Relaxed structures from a DFT study of interstitial Ni in Ga2O3 (C2/m)

They can include metastable forms and reference structures, such as a clean host or a free molecule. Learned potentials proposed many of the starting structures, and made any amorphous part.

A periodic cell (Ga32NiO48, charge +2, atomic moments summing to 2 μB), relaxed in r2SCAN:
81
Lattice="7.5168 1.5199 -5.6385 -6.1282 7.5993 -0.0024 4.7396 7.5993 5.6432" pbc="T T T"
O 3.457 6.057 -5.306
Ga 5.353 3.041 -4.661
Ga 5.372 6.047 -4.595
O 7.23 3.024 -4.244
O 1.104 7.591 -4.249
Ga 8.216 4.562 -3.986
Ga 2.105 6.057 -4.022
Ga 2.109 9.107 -4.017
O 4.841 1.485 -3.633
O 4.986 7.557 -3.453
O 5.009 4.523 -3.449
O 2.585 6.066 -2.253
O 2.754 9.155 -2.294
O 2.611 2.995 -2.213
O 8.689 7.596 -2.202
O 2.644 12.094 -2.227
Ga -0.911 9.077 -1.936
Ga 5.451 4.522 -1.681
Ga -0.637 6.073 -1.682
Ga 5.524 7.562 -1.695
Ga 5.163 10.578 -1.567
O 6.452 9.194 -1.534
O 6.423 12.01 -1.536
O 0.339 4.543 -1.408
O 6.475 6.019 -1.41
O 0.295 7.68 -1.408
O 0.254 10.511 -1.393
Ga 2.173 1.486 -1.069
Ga 2.229 4.554 -1.088
Ga 8.37 6.039 -1.074
Ga 2.36 7.602 -1.135
Ga 2.213 10.603 -1.068
Ga 8.412 9.08 -0.975
O 4.111 4.53 -0.388
O -2.003 6.044 -0.398
O 4.201 7.569 -0.39
O -1.959 9.081 -0.37
O 10.284 9.086 -0.377
O 4.132 13.626 -0.388
O 4.033 10.63 -0.237
Ni 0.2 9.066 0.144
O 2.101 9.056 0.187
O 2.048 2.976 0.342
O 2.085 6.075 0.292
O -4.068 7.588 0.315
O 8.169 7.551 0.308
O 2.036 12.125 0.321
O 8.179 10.634 0.359
Ga 3.982 6.069 1.001
Ga -2.241 7.474 0.971
Ga -2.253 10.69 0.981
Ga 3.966 15.138 0.951
Ga 3.851 9.084 1.104
Ga 3.923 12.143 1.091
O 5.832 9.079 1.327
O 5.856 12.133 1.313
O -0.228 4.594 1.36
O 5.872 6.005 1.379
O -0.29 7.611 1.365
O -0.308 10.552 1.354
Ga 0.817 6.116 1.646
Ga 6.84 7.556 1.635
Ga 6.829 10.597 1.655
Ga 0.749 12.07 1.652
O 3.561 4.546 2.176
O 3.58 7.538 2.184
O -2.319 9.077 2.194
O 3.562 10.626 2.228
O 3.594 13.683 2.193
Ga -0.329 9.085 2.598
O 1.159 12.085 3.431
O 1.22 15.183 3.412
O 1.225 9.094 3.513
Ga 4.075 7.542 3.942
Ga -2.048 12.105 3.935
Ga 4.066 10.621 3.977
O 5.039 9.082 4.247
O -1.064 13.622 4.268
Ga 0.844 13.632 4.535
Ga 0.876 10.624 4.666
O 2.762 10.632 5.302

A periodic cell (Ga32NiO48, charge +2), relaxed in r2SCAN:
81
Lattice="7.5168 1.5199 -5.6385 -6.1282 7.5993 -0.0024 4.7396 7.5993 5.6432" pbc="T T T"
O 3.455 6.056 -5.306
Ga 5.352 3.04 -4.656
Ga 5.37 6.049 -4.595
O 7.228 3.023 -4.242
O 1.101 7.59 -4.242
Ga 8.214 4.561 -3.987
Ga 2.104 6.057 -4.022
Ga 2.106 9.106 -4.016
O 4.849 1.484 -3.621
O 5.005 4.525 -3.45
O 4.98 7.558 -3.453
O 2.584 6.065 -2.252
O 2.747 9.153 -2.293
O 2.607 2.996 -2.214
O 8.696 7.596 -2.204
O 2.643 12.095 -2.229
Ga -0.902 9.079 -1.921
Ga 5.45 4.527 -1.682
Ga -0.64 6.071 -1.68
Ga 5.522 7.564 -1.696
Ga 5.176 10.579 -1.565
O 6.456 9.191 -1.535
O 6.429 12.013 -1.54
O 0.337 4.54 -1.41
O 6.476 6.023 -1.408
O 0.3 7.675 -1.398
O 0.258 10.519 -1.395
Ga 2.171 1.486 -1.07
Ga 2.228 4.553 -1.089
Ga 8.371 6.039 -1.075
Ga 2.357 7.6 -1.133
Ga 2.213 10.602 -1.07
Ga 8.41 9.079 -0.976
O 4.111 4.532 -0.387
O -2.007 6.043 -0.398
O 4.198 7.572 -0.388
O -1.97 9.083 -0.369
O 10.281 9.086 -0.376
O 4.134 13.625 -0.387
O 4.034 10.624 -0.241
Ni 0.199 9.064 0.144
O 2.096 9.056 0.19
O 2.045 2.978 0.34
O 2.087 6.076 0.291
O -4.069 7.588 0.318
O 8.17 7.551 0.309
O 2.039 12.124 0.32
O 8.179 10.631 0.36
Ga 3.983 6.068 1.001
Ga -2.242 7.477 0.973
Ga -2.256 10.689 0.977
Ga 3.965 15.138 0.953
Ga 3.858 9.083 1.107
Ga 3.925 12.141 1.088
O 5.834 9.08 1.326
O -0.306 10.558 1.343
O 5.857 12.132 1.309
O -0.23 4.593 1.359
O 5.873 6.006 1.381
O -0.293 7.602 1.359
Ga 0.818 6.113 1.645
Ga 6.841 7.556 1.636
Ga 6.829 10.598 1.655
Ga 0.756 12.075 1.651
O 3.563 4.544 2.175
O 3.58 7.537 2.184
O -2.317 9.081 2.194
O 3.562 10.625 2.226
O 3.592 13.682 2.194
Ga -0.32 9.089 2.578
O 1.162 12.085 3.431
O 1.218 15.183 3.412
O 1.223 9.094 3.51
Ga 4.073 7.542 3.943
Ga -2.047 12.106 3.934
Ga 4.063 10.619 3.976
O 5.037 9.081 4.247
O -1.064 13.622 4.271
Ga 0.845 13.632 4.537
Ga 0.877 10.623 4.667
O 2.76 10.63 5.303

A periodic cell (Ga32NiO48, charge +1, atomic moments summing to 1 μB), relaxed in r2SCAN:
81
Lattice="7.5168 1.5199 -5.6385 -6.1282 7.5993 -0.0024 4.7396 7.5993 5.6432" pbc="T T T"
Ga 5.337 3.004 -4.642
O 7.24 3.015 -4.306
O 1.036 7.649 -4.322
Ga 1.917 6.081 -4.179
Ga 8.203 4.542 -3.974
Ga 2.108 9.111 -3.989
O 4.915 1.537 -3.452
O 5.237 4.545 -3.438
O 4.936 7.484 -3.436
Ni 3.906 5.726 -2.893
O 2.554 3.079 -2.223
O 2.247 6.111 -2.238
O 8.732 7.609 -2.204
O 2.572 9.095 -2.219
O 2.564 12.146 -2.214
Ga -0.683 6.081 -1.71
Ga -0.748 9.126 -1.686
Ga 5.408 10.626 -1.678
Ga 5.452 7.59 -1.639
Ga 5.552 4.549 -1.539
O 0.235 4.526 -1.369
O 0.24 7.622 -1.353
O 6.426 9.118 -1.391
O 0.322 10.589 -1.355
O 6.405 12.151 -1.406
O 6.488 6.102 -1.327
Ga 2.197 1.513 -1.067
Ga 8.377 6.084 -1.058
Ga 8.331 9.125 -1.059
Ga 2.225 10.62 -1.065
Ga 2.115 4.526 -0.987
Ga 2.14 7.636 -1.021
O 4.075 4.548 -0.368
O -2.026 6.083 -0.385
O 4.071 7.578 -0.382
O -2.064 9.125 -0.367
O 10.21 9.127 -0.375
O 4.077 10.612 -0.37
O 4.098 13.67 -0.363
O 2.014 3.017 0.341
O 2.029 6.08 0.327
O -4.087 7.562 0.334
O 8.158 7.609 0.344
O 2.015 9.102 0.348
O 2.022 12.147 0.333
O 8.143 13.669 0.283
O 8.171 10.666 0.358
Ga -2.05 4.56 0.843
Ga 3.916 6.069 1.027
Ga -2.221 7.586 1.017
Ga 3.909 9.095 1.028
Ga -2.232 10.617 1.04
Ga 3.873 12.131 1.029
Ga 3.877 15.214 1.031
O -0.229 4.583 1.346
O 5.771 12.107 1.321
O 5.818 6.064 1.368
O -0.328 7.581 1.394
O 5.819 9.106 1.355
O -0.323 10.64 1.36
Ga 6.816 7.587 1.645
Ga 0.669 9.117 1.647
Ga 6.816 10.623 1.643
Ga 0.74 6.102 1.673
Ga 0.698 12.148 1.651
O 3.516 4.547 2.174
O 3.55 7.58 2.184
O -2.593 9.086 2.189
O 3.525 10.61 2.175
O 3.567 13.676 2.175
O 1.159 9.117 3.417
O 1.196 12.152 3.409
O 1.181 15.197 3.413
Ga 4.027 10.596 3.926
Ga -2.117 12.145 3.93
Ga 4.029 7.574 3.956
O 5.038 9.093 4.229
O -1.104 13.653 4.238
Ga 0.804 13.674 4.548
Ga 0.798 10.632 4.558
O 2.706 10.62 5.254

A periodic cell (Ga32NiO48, charge +1, atomic moments summing to 1 μB), relaxed in r2SCAN:
81
Lattice="7.5168 1.5199 -5.6385 -6.1282 7.5993 -0.0024 4.7396 7.5993 5.6432" pbc="T T T"
O 3.38 6.065 -5.298
Ga 5.265 3.003 -4.605
Ga 5.231 6.066 -4.604
O 7.166 2.99 -4.295
O 1.074 7.576 -4.25
Ga 8.096 4.531 -4.066
Ga 2.074 9.098 -3.983
Ga 2.084 6.067 -3.949
O 4.895 4.53 -3.462
O 4.887 7.598 -3.452
O 4.92 1.493 -3.439
O 2.551 3.034 -2.206
O 2.575 6.069 -2.188
O 8.545 7.504 -2.223
O 2.542 9.124 -2.209
O 2.387 12.198 -2.222
Ga 5.368 4.519 -1.698
Ga -0.732 6.062 -1.664
Ga 5.375 7.599 -1.692
Ga -0.711 9.088 -1.676
Ga 5.403 10.618 -1.667
Ga 5.567 13.669 -1.468
O 0.28 4.55 -1.382
O 6.312 6.059 -1.379
O 0.285 7.571 -1.371
O 6.403 9.097 -1.398
O 0.27 10.62 -1.4
O 6.448 12.095 -1.329
Ga 2.186 1.515 -1.051
Ga 2.189 7.593 -1.053
Ga 2.183 4.546 -1.047
Ga 8.303 9.102 -1.041
Ga 2.165 10.615 -1.029
Ga 8.13 6.059 -0.861
O 4.068 4.537 -0.355
O -2.065 6.071 -0.357
O 4.071 7.613 -0.36
O -2.049 9.103 -0.369
O 10.184 9.068 -0.376
O 4.054 10.659 -0.374
O 4.072 13.664 -0.298
O 2.027 9.097 0.344
O 8.143 10.603 0.347
O 2.019 3.029 0.364
O 2.029 6.061 0.367
O -4.112 7.61 0.352
O 8.128 7.599 0.359
O 1.986 12.138 0.371
Ga 3.969 6.114 0.977
Ga -2.25 7.598 1.045
Ga 3.901 9.119 1.045
Ga -2.158 10.587 0.974
Ga 3.895 12.15 1.067
Ga 3.907 15.181 1.063
O -0.397 4.54 1.3
O 5.865 6.107 1.323
O -0.273 10.59 1.336
O -0.342 7.602 1.366
O 5.804 9.135 1.366
O 5.807 12.161 1.39
Ga 0.595 6.058 1.578
Ga 6.809 7.632 1.691
Ga 0.714 9.085 1.662
Ga 6.814 10.646 1.662
Ga 0.633 12.144 1.688
O 3.905 4.56 2.21
O 3.56 7.573 2.196
O -2.59 9.139 2.199
O 3.524 10.629 2.199
O 3.509 13.667 2.218
Ni 2.202 4.503 2.838
O 1.186 9.071 3.429
O 1.124 12.145 3.446
O 1.175 15.205 3.44
Ga 4.013 7.607 3.973
Ga 4.014 10.634 3.968
O 5.017 9.121 4.259
O -1.073 13.723 4.309
Ga 0.831 10.6 4.586
Ga 0.825 13.687 4.595
O 2.678 10.611 5.275

A periodic cell (Ga32NiO48, charge +4), relaxed in r2SCAN:
81
Lattice="7.5168 1.5199 -5.6385 -6.1282 7.5993 -0.0024 4.7396 7.5993 5.6432" pbc="T T T"
O 3.477 6.056 -5.29
Ga 5.418 3.038 -4.622
Ga 5.401 6.041 -4.557
O 7.329 3.05 -4.365
O 1.166 7.564 -4.266
Ga 8.215 4.613 -3.96
Ga 2.127 6.032 -4.008
Ga 2.082 9.1 -3.937
O 5.127 1.491 -3.529
O 5.026 7.575 -3.465
O 5.094 4.501 -3.399
O 2.836 9.156 -2.28
O 2.656 2.819 -2.197
O 2.621 6.023 -2.246
O 8.707 7.633 -2.193
Ga -2.063 9.066 -2.152
O 2.655 12.129 -2.225
Ga 5.524 7.56 -1.692
Ga 5.539 4.457 -1.626
Ga -0.561 6.135 -1.638
O 6.474 9.191 -1.561
Ga 5.174 10.558 -1.579
O 6.447 11.989 -1.55
O 0.359 4.523 -1.439
O 6.482 6.026 -1.375
O 0.412 7.72 -1.348
O 0.355 10.447 -1.343
Ga 2.381 7.588 -1.152
Ga 2.244 4.557 -1.058
Ga 8.388 6.072 -1.062
Ga 2.252 10.628 -1.089
Ga 1.767 1.485 -0.875
Ga 8.402 9.088 -0.921
O 4.132 4.467 -0.394
O -1.997 6.092 -0.413
O 4.184 7.582 -0.38
O 4.164 13.647 -0.381
O -1.993 3.058 -0.297
O -1.742 9.069 -0.33
O 10.272 9.072 -0.332
O 4.027 10.592 -0.236
Ni 0.128 9.067 -0.098
O 1.953 9.071 0.159
O 2.055 2.965 0.331
O 2.126 6.034 0.291
O -4.078 7.613 0.317
O 2.077 12.169 0.318
O 8.188 7.579 0.366
O 8.195 10.61 0.441
Ga 3.998 6.045 0.989
Ga -2.228 7.487 0.973
Ga -2.226 10.671 0.989
Ga 4.023 15.142 0.994
Ga 3.838 9.09 1.125
Ga 3.923 12.18 1.087
O -0.185 7.717 1.227
O -0.202 10.451 1.227
O -0.199 4.65 1.347
O 5.792 9.057 1.329
O 5.851 12.117 1.338
O 5.88 5.962 1.405
Ga 0.874 6.157 1.645
Ga 6.788 7.529 1.595
Ga 6.771 10.574 1.633
Ga 0.813 12.037 1.646
O 3.501 7.518 2.137
O 3.615 4.514 2.172
O -2.285 9.078 2.177
O 3.476 10.655 2.186
O 3.627 13.71 2.243
Ga -0.264 9.089 2.571
O 1.158 12.074 3.44
O 1.266 15.329 3.415
O 1.244 9.099 3.562
Ga 3.941 7.498 3.903
Ga 3.934 10.699 3.938
Ga -2.007 12.101 3.942
O 4.844 9.098 4.102
O -1.038 13.667 4.212
Ga 0.859 13.611 4.566
Ga 0.869 10.612 4.72

A periodic cell (Ga64NiO96, charge +2, atomic moments summing to 2 μB), relaxed in r2SCAN:
161
Lattice="0 -12.1589 0 10.8679 0 5.6456 -2.7772 -6.0795 11.2817" pbc="T T T"
Ni 0.21 -3.041 0.155
O -0.265 -10.681 1.384
O -0.266 -7.548 1.384
O -0.308 -4.498 1.395
O -0.311 -1.576 1.393
Ga 0.762 -12.208 1.68
Ga 0.684 -9.114 1.657
Ga 0.767 -6.023 1.679
O 3.549 -10.653 2.207
O 3.546 -7.583 2.208
O 3.548 -4.561 2.2
O 3.548 -1.514 2.2
Ga -0.347 -3.034 2.621
O 1.174 -9.117 3.422
O 1.141 -12.207 3.468
O 1.143 -6.03 3.469
O 1.186 -3.038 3.564
Ga 4.048 -10.64 3.975
Ga 4.051 -7.599 3.976
Ga 4.02 -4.568 3.969
Ga 4.022 -1.512 3.968
O 5.047 -12.165 4.262
O 5.05 -9.12 4.256
O 5.045 -6.072 4.266
O 5.004 -3.04 4.267
Ga 6.945 -12.145 4.565
Ga 0.836 -10.636 4.581
Ga 6.958 -9.116 4.594
Ga 0.837 -7.599 4.582
Ga 6.944 -6.089 4.569
Ga 6.88 -3.037 4.589
Ga 0.869 -13.668 4.725
Ga 0.87 -4.568 4.723
O 2.738 -13.672 5.331
O 8.843 -12.167 5.279
O 2.711 -10.65 5.282
O 8.853 -9.116 5.307
O 2.712 -7.583 5.281
O 8.843 -6.064 5.279
O 2.736 -4.56 5.332
O 8.905 -3.034 5.293
O 0.639 -12.16 6.008
O 6.807 -10.648 5.984
O 0.665 -9.116 5.96
O 6.805 -7.585 5.986
O 0.639 -6.069 6.009
O 6.776 -4.523 6.006
O 6.773 -1.551 6.007
O 0.647 -3.034 6.071
Ga 8.608 -4.633 6.638
Ga 8.605 -1.44 6.637
Ga 2.563 -12.146 6.708
Ga 8.694 -10.626 6.686
Ga 2.551 -9.115 6.682
Ga 8.692 -7.606 6.686
Ga 2.562 -6.086 6.71
Ga 2.551 -3.035 6.741
O -1.704 -13.675 6.97
O 4.471 -12.151 7.023
O -1.707 -10.623 7.014
O 4.467 -9.114 6.999
O -1.705 -7.597 7.013
O 4.47 -6.073 7.028
O -1.708 -4.548 6.967
O 4.45 -3.034 7.048
Ga -0.681 -9.111 7.237
Ga -0.717 -15.192 7.341
Ga 5.434 -13.673 7.336
Ga -0.716 -12.15 7.293
Ga 5.471 -10.63 7.29
Ga 5.469 -7.597 7.291
Ga -0.715 -6.069 7.294
Ga 5.436 -4.552 7.336
O 8.305 -12.153 7.845
O 2.199 -10.632 7.84
O 8.342 -9.117 7.839
O 2.198 -7.598 7.841
O 8.305 -6.081 7.843
O 2.173 -13.661 7.86
O 2.17 -4.568 7.859
O 8.504 -3.039 7.874
O -0.126 -9.11 8.97
O -0.235 -15.193 9.101
O 5.98 -13.719 9.098
O -0.24 -12.155 9.062
O 5.947 -10.648 9.059
O 5.95 -7.58 9.059
O -0.24 -6.07 9.063
O 5.991 -4.505 9.097
Ga 2.62 -13.664 9.634
Ga 8.803 -12.178 9.609
Ga 2.704 -10.637 9.607
Ga 8.817 -9.12 9.601
Ga 2.7 -7.59 9.608
Ga 8.803 -6.063 9.607
Ga 2.62 -4.566 9.633
O 9.753 -13.8 9.796
O 9.755 -4.443 9.797
Ga 8.481 -3.048 9.755
O 3.61 -15.194 9.906
O 3.671 -12.177 9.886
O 9.786 -10.659 9.918
O 3.685 -9.112 9.888
O 9.787 -7.58 9.916
O 3.675 -6.051 9.881
Ga 5.566 -12.164 10.221
Ga -0.448 -10.607 10.163
Ga 5.577 -9.114 10.196
Ga -0.464 -7.618 10.169
Ga 5.57 -6.064 10.218
Ga -0.579 -16.72 10.257
Ga 5.463 -15.192 10.295
Ga -0.58 -13.665 10.256
O 1.299 -16.72 10.94
O 1.299 -13.671 10.94
O 7.466 -12.191 10.916
O 1.379 -10.661 10.914
O 7.462 -9.115 10.873
O 1.374 -7.569 10.914
O 7.469 -6.04 10.917
O 7.317 -15.191 11.071
O -0.659 -9.119 11.464
O -0.756 -15.195 11.638
O -0.744 -12.118 11.609
O 5.386 -10.657 11.593
O 5.388 -7.572 11.591
O -0.747 -6.118 11.61
O 5.362 -13.655 11.655
O 5.364 -4.574 11.652
Ga 7.282 -10.658 12.223
Ga 7.283 -7.567 12.224
Ga 1.123 -15.196 12.344
Ga 1.153 -12.145 12.322
Ga 1.112 -9.117 12.343
Ga 1.157 -6.091 12.321
Ga 7.229 -13.658 12.406
Ga 7.222 -4.567 12.414
O 3.036 -15.196 12.659
O 3.054 -12.142 12.677
O 3.054 -9.116 12.668
O 3.059 -6.091 12.674
Ga 4.069 -10.628 12.931
Ga 4.074 -7.606 12.93
Ga 4.024 -16.718 12.954
Ga 4.023 -13.672 12.954
O 6.788 -9.113 13.293
O 6.894 -15.191 13.544
O 6.924 -12.107 13.497
O 6.927 -6.119 13.501
O 4.547 -16.711 14.714
O 4.545 -13.679 14.714
O 4.564 -10.616 14.724
O 4.565 -7.619 14.724
Ga 7.179 -9.115 14.998
Ga 7.408 -15.192 15.296
Ga 7.415 -12.124 15.265
Ga 7.416 -6.105 15.268
O 8.387 -16.733 15.544
O 8.388 -13.653 15.544
O 8.349 -10.524 15.546
O 8.352 -7.704 15.546

A periodic cell (Ga64NiO96, charge +4), relaxed in r2SCAN:
161
Lattice="0 -12.1589 0 10.8679 0 5.6456 -2.7772 -6.0795 11.2817" pbc="T T T"
O -0.281 -10.635 1.295
O -0.292 -7.587 1.345
O -0.29 -1.523 1.342
O -0.301 -4.554 1.371
Ga 0.649 -12.163 1.726
Ga 0.649 -9.106 1.726
Ga 0.699 -6.068 1.665
Ga 0.701 -3.041 1.665
O 3.492 -10.632 2.221
O 3.569 -7.58 2.226
O 3.57 -4.555 2.194
O 3.566 -1.53 2.225
O 1.157 -6.087 3.438
O 1.154 -3.03 3.44
O 1.174 -12.152 3.466
O 1.175 -9.125 3.466
Ga 3.995 -10.634 4.003
Ga 4.036 -7.581 4.006
Ga 4.071 -4.555 3.956
Ga 4.036 -1.528 4.005
O 5.001 -12.151 4.251
O 5.001 -9.117 4.251
O 5.053 -6.078 4.263
O 5.052 -3.032 4.262
Ga 6.962 -3.032 4.55
Ga 0.813 -13.673 4.607
Ga 0.808 -10.639 4.644
Ga 0.815 -7.605 4.605
Ga 6.963 -6.076 4.55
Ga 0.839 -4.56 4.582
Ga 6.869 -12.181 4.674
Ga 6.868 -9.088 4.675
O 2.727 -4.559 5.244
O 2.702 -13.669 5.304
O 8.797 -12.169 5.299
O 2.674 -10.64 5.325
O 8.797 -9.102 5.303
O 2.702 -7.61 5.304
O 8.847 -6.096 5.256
O 8.847 -3.011 5.255
O 0.627 -12.185 6.033
O 6.747 -10.636 6.047
O 0.627 -9.099 6.032
O 6.771 -7.585 5.983
O 0.676 -6.092 5.987
O 6.799 -4.556 5.961
O 0.676 -3.028 5.99
O 6.771 -1.528 5.983
Ga 2.603 -6.107 6.617
Ga 8.666 -4.557 6.644
Ga 2.603 -3.015 6.616
Ga 2.512 -12.165 6.737
Ga 8.637 -10.637 6.705
Ga 2.51 -9.119 6.737
Ga 8.659 -7.591 6.682
Ga 8.661 -1.523 6.681
O 4.421 -12.164 7.024
O -1.713 -10.642 7.03
O 4.42 -9.118 7.024
O 4.472 -6.079 7.036
O 4.473 -3.045 7.035
O -1.727 -13.739 7.094
O -1.723 -7.547 7.089
O -1.538 -4.564 7.14
Ga -0.592 -15.154 7.314
Ga 5.436 -13.668 7.281
Ga -0.727 -12.17 7.314
Ga 5.402 -10.641 7.332
Ga -0.726 -9.116 7.313
Ga 5.437 -7.615 7.28
Ga -0.589 -6.133 7.312
Ga 5.479 -4.562 7.283
O 2.238 -4.562 7.698
O 8.322 -12.165 7.847
O 8.32 -9.11 7.849
O 8.301 -6.071 7.821
O 8.301 -3.044 7.821
O 2.192 -13.741 7.888
O 2.154 -10.642 7.88
O 2.187 -7.541 7.889
O -0.065 -15.371 9.134
O 5.913 -13.662 9.059
O -0.219 -12.194 9.081
O 5.904 -10.64 9.094
O -0.219 -9.083 9.08
O 5.911 -7.619 9.058
O -0.063 -5.911 9.131
O 5.992 -4.564 9.061
Ga 1.369 -4.563 9.202
Ga 8.773 -12.155 9.623
Ga 2.667 -10.643 9.636
Ga 8.775 -9.128 9.622
Ga 8.827 -6.09 9.562
Ga 8.825 -3.034 9.562
Ga 2.674 -13.755 9.664
Ga 2.671 -7.528 9.665
O 9.764 -13.673 9.946
O 3.636 -12.197 9.922
O 9.777 -10.642 9.916
O 3.634 -9.086 9.919
O 9.768 -7.61 9.943
O 3.619 -15.358 9.99
O 3.616 -5.923 9.992
O 9.759 -4.562 9.987
Ga 5.58 -15.177 10.128
Ga 5.576 -6.107 10.129
Ga 5.538 -12.148 10.239
Ga -0.551 -10.637 10.228
Ga 5.536 -9.132 10.239
Ga -0.558 -13.648 10.296
Ga -0.555 -7.622 10.289
Ga -0.97 -16.712 10.459
O 7.468 -15.234 10.922
O 7.435 -12.172 10.932
O 1.316 -10.638 10.926
O 7.436 -9.111 10.93
O 7.471 -6.059 10.921
O 1.531 -16.717 11.033
O 1.308 -13.732 10.954
O 1.305 -7.542 10.953
Ni 3.354 -4.558 11.278
O 5.178 -4.557 11.527
O -0.773 -15.219 11.646
O 5.394 -13.726 11.613
O -0.737 -12.167 11.638
O 5.38 -10.637 11.642
O -0.737 -9.101 11.637
O 5.392 -7.551 11.613
O -0.771 -6.042 11.646
Ga 7.649 -4.566 12.116
Ga 7.249 -13.65 12.279
Ga 1.16 -12.144 12.329
Ga 7.249 -10.638 12.341
Ga 1.159 -9.126 12.33
Ga 7.253 -7.631 12.271
Ga 1.131 -15.171 12.434
Ga 1.126 -6.096 12.435
O 3.098 -15.358 12.574
O 3.061 -12.188 12.647
O 3.06 -9.077 12.645
O 3.093 -5.912 12.575
Ga 4.029 -13.743 12.903
Ga 4.029 -10.631 12.932
Ga 4.029 -7.522 12.904
Ga 5.3 -16.703 13.36
O 6.748 -15.361 13.435
O 6.747 -5.901 13.431
O 6.914 -12.19 13.49
O 6.915 -9.083 13.489
O 4.509 -13.734 14.681
O 4.541 -10.633 14.688
O 4.506 -7.534 14.681
O 4.464 -16.713 14.881
Ga 7.278 -6.122 15.247
Ga 7.278 -15.14 15.252
Ga 7.423 -12.158 15.257
Ga 7.423 -9.104 15.256
O 8.225 -16.712 15.422
O 8.417 -13.729 15.479
O 8.411 -10.632 15.54
O 8.419 -7.533 15.473

A periodic cell (Ga64NiO96), relaxed in r2SCAN:
161
Lattice="0 -12.1589 0 10.8679 0 5.6456 -2.7772 -6.0795 11.2817" pbc="T T T"
O -0.312 -7.555 1.325
O -0.29 -4.548 1.377
O -0.283 -1.492 1.375
Ga 0.628 -9.105 1.517
Ga 0.725 -12.124 1.679
Ga 0.719 -6.062 1.663
Ga 0.697 -3.02 1.661
O 3.835 -10.683 2.189
O 3.615 -7.568 2.162
O 3.563 -4.553 2.207
O 3.576 -1.514 2.202
Ni 2.344 -9.885 2.859
O 1.174 -6.081 3.441
O 1.183 -3.047 3.431
O 1.126 -12.197 3.473
O 0.856 -9.053 3.456
Ga 4.012 -7.636 3.958
Ga 4.048 -4.581 3.977
Ga 4.032 -1.539 3.979
Ga 4.138 -10.651 4.118
O 5.066 -12.204 4.306
O 5.088 -9.099 4.315
O 5.027 -6.111 4.262
O 5.038 -3.054 4.264
Ga 0.806 -13.709 4.609
Ga 6.972 -12.175 4.595
Ga 6.982 -9.11 4.593
Ga 6.936 -6.079 4.597
Ga 0.82 -4.557 4.585
Ga 6.948 -3.045 4.601
Ga 0.756 -10.686 4.674
Ga 0.769 -7.554 4.651
O 2.705 -13.684 5.292
O 8.832 -12.165 5.284
O 8.844 -9.116 5.284
O 2.682 -7.618 5.283
O 8.826 -6.068 5.288
O 2.708 -4.57 5.282
O 8.841 -3.041 5.292
O 2.72 -10.67 5.387
O 0.636 -12.176 6.024
O 6.774 -10.643 6
O 0.634 -9.136 6.023
O 6.785 -7.595 6.001
O 0.642 -6.07 6.006
O 6.775 -4.561 5.992
O 0.651 -3.05 5.984
O 6.791 -1.532 5.997
Ga 2.537 -12.169 6.724
Ga 8.636 -10.646 6.693
Ga 2.527 -9.136 6.716
Ga 8.649 -7.584 6.689
Ga 2.546 -6.086 6.681
Ga 8.669 -4.557 6.684
Ga 2.547 -3.047 6.676
Ga 8.678 -1.523 6.689
O -1.695 -13.68 7.013
O 4.454 -12.165 7.041
O 10.53 -10.654 6.963
O -1.694 -10.636 7.03
O 4.444 -9.126 7.037
O -1.688 -7.596 7.037
O 4.45 -6.084 7.013
O -1.695 -4.56 7.008
O 4.453 -3.041 7.016
Ga -0.694 -15.2 7.277
Ga 5.461 -13.683 7.305
Ga -0.711 -12.159 7.315
Ga 5.448 -10.642 7.321
Ga -0.701 -9.119 7.33
Ga 5.446 -7.604 7.301
Ga -0.698 -6.072 7.311
Ga 5.448 -4.562 7.304
O 2.18 -13.694 7.844
O 8.286 -12.171 7.847
O 2.174 -7.601 7.845
O 8.292 -6.067 7.846
O 2.184 -4.566 7.829
O 8.308 -3.042 7.844
O 2.158 -10.647 7.889
O 8.321 -9.112 7.852
O -0.183 -15.194 9.03
O 5.928 -13.684 9.081
O -0.209 -12.144 9.075
O 5.937 -10.64 9.086
O -0.214 -9.113 9.094
O 5.926 -7.599 9.075
O -0.202 -6.08 9.076
O 5.924 -4.565 9.077
Ga 2.68 -13.681 9.605
Ga 8.755 -12.183 9.618
Ga 2.663 -10.64 9.644
Ga 8.794 -9.118 9.628
Ga 2.665 -7.609 9.612
Ga 8.748 -6.063 9.62
Ga 2.669 -4.563 9.593
Ga 8.77 -3.05 9.62
O 3.662 -15.205 9.894
O 9.761 -13.695 9.92
O 3.664 -12.159 9.908
O 9.737 -10.667 9.944
O 3.663 -9.121 9.912
O 3.654 -6.085 9.893
O 9.775 -4.562 9.909
O 9.732 -7.571 9.956
Ga -0.554 -16.705 10.204
Ga 5.565 -15.203 10.238
Ga -0.56 -13.67 10.195
Ga 5.566 -12.162 10.239
Ga -0.575 -10.633 10.246
Ga 5.575 -9.118 10.236
Ga -0.574 -7.592 10.244
Ga 5.557 -6.083 10.238
O 1.338 -16.709 10.905
O 7.442 -15.205 10.933
O 1.338 -13.66 10.898
O 7.438 -12.165 10.938
O 1.32 -10.628 10.938
O 7.452 -9.119 10.936
O 1.327 -7.607 10.919
O 7.431 -6.071 10.938
O -0.733 -15.167 11.529
O 5.394 -13.677 11.63
O -0.733 -12.153 11.629
O 5.394 -10.634 11.635
O -0.738 -9.108 11.641
O 5.401 -7.605 11.631
O -0.714 -6.059 11.641
O 5.382 -4.56 11.632
Ga 1.204 -15.156 12.251
Ga 7.268 -13.678 12.33
Ga 1.166 -12.131 12.311
Ga 7.272 -10.636 12.329
Ga 1.15 -9.119 12.337
Ga 7.278 -7.6 12.329
Ga 1.194 -6.117 12.278
Ga 7.262 -4.562 12.331
O 3.093 -15.175 12.634
O 3.076 -12.142 12.648
O 3.094 -6.098 12.629
O 3.062 -9.116 12.658
Ga 4.049 -16.716 12.942
Ga 4.076 -13.657 12.95
Ga 4.069 -10.627 12.949
Ga 4.081 -7.609 12.946
O 6.899 -15.2 13.481
O 6.91 -12.155 13.489
O 6.914 -9.117 13.493
O 6.909 -6.081 13.493
O 4.52 -16.724 14.717
O 4.554 -13.667 14.719
O 4.529 -10.639 14.724
O 4.544 -7.613 14.72
Ga 7.392 -15.197 15.245
Ga 7.381 -12.158 15.263
Ga 7.393 -9.118 15.264
Ga 7.394 -6.076 15.265
O 8.398 -16.713 15.528
O 8.389 -13.676 15.522
O 8.386 -10.64 15.552
O 8.39 -7.596 15.555
